Relaxed structures: GeSi5N8

In GeSi5N8, every Si atom was replaced by Sn or Hf. Each began in the structure of GeSi5N8, and the atoms and the lattice relaxed within its symmetry.

GeSi5N8 (F-43m), relaxed in PBEsol (VASP):
{"group": "F-43m", "cell": {"a": 7.821}, "sites": [["Ge", "4c", 0.25, 0.25, 0.25], ["N", "16e", 0.1136, 0.1136, 0.3864], ["N", "16e", 0.1324, 0.1324, 0.8676], ["Si", "4a", 0, 0, 0], ["Si", "16e", 0.1249, 0.1249, 0.6249]]}

GeSi5N8 (F-43m), relaxed in WC (SIESTA):
{"group": "F-43m", "cell": {"a": 7.856}, "sites": [["Ge", "4c", 0.25, 0.25, 0.25], ["N", "16e", 0.1132, 0.1132, 0.3868], ["N", "16e", 0.1327, 0.1327, 0.8673], ["Si", "4a", 0, 0, 0], ["Si", "16e", 0.1249, 0.1249, 0.6249]]}

GeHf5N8 (F-43m), relaxed in PBEsol (VASP):
{"group": "F-43m", "cell": {"a": 8.872}, "sites": [["Ge", "4c", 0.25, 0.25, 0.25], ["Hf", "4a", 0, 0, 0], ["Hf", "16e", 0.1255, 0.1255, 0.6255], ["N", "16e", 0.1237, 0.1237, 0.3763], ["N", "16e", 0.1337, 0.1337, 0.8663]]}

GeHf5N8 (F-43m), relaxed in WC (SIESTA):
{"group": "F-43m", "cell": {"a": 8.903}, "sites": [["Ge", "4c", 0.25, 0.25, 0.25], ["Hf", "4a", 0, 0, 0], ["Hf", "16e", 0.1256, 0.1256, 0.6256], ["N", "16e", 0.1227, 0.1227, 0.3773], ["N", "16e", 0.1336, 0.1336, 0.8664]]}
